Relaxed structures: Ti2Co3Al3

One point defect at a time was put into Ti2Co3Al3: Ti-on-Al antisite (next to 2 Al, 6 Co and 4 Ti); Ti vacancy (next to 8 Al and 4 Co). The perfect cell has 32 atoms. Its lattice was held, and the atoms relaxed.

A neutral Ti vacancy (next to 8 Al and 4 Co) in Ti2Co3Al3 (P-4m2), 32-atom cell, relaxed in PBE (Quantum ESPRESSO):
{"group": "I-4m2", "cell": {"a": 7.4, "c": 15.589}, "sites": [["Al", "8g", 0.2269, 0.2269, 0.5], ["Al", "8i", 0, 0.2359, 0.3685], ["Al", "8i", 0, 0.2548, 0.873], ["Co", "8h", 0.2473, 0.2527, 0.25], ["Co", "8i", 0, 0.2512, 0.1157], ["Co", "8i", 0, 0.2576, 0.627], ["Ti", "2a", 0, 0, 0], ["Ti", "2c", 0, 0.5, 0.25], ["Ti", "2d", 0, 0.5, 0.75], ["Ti", "4e", 0, 0, 0.2449], ["Ti", "4f", 0, 0.5, 0.0048]]}
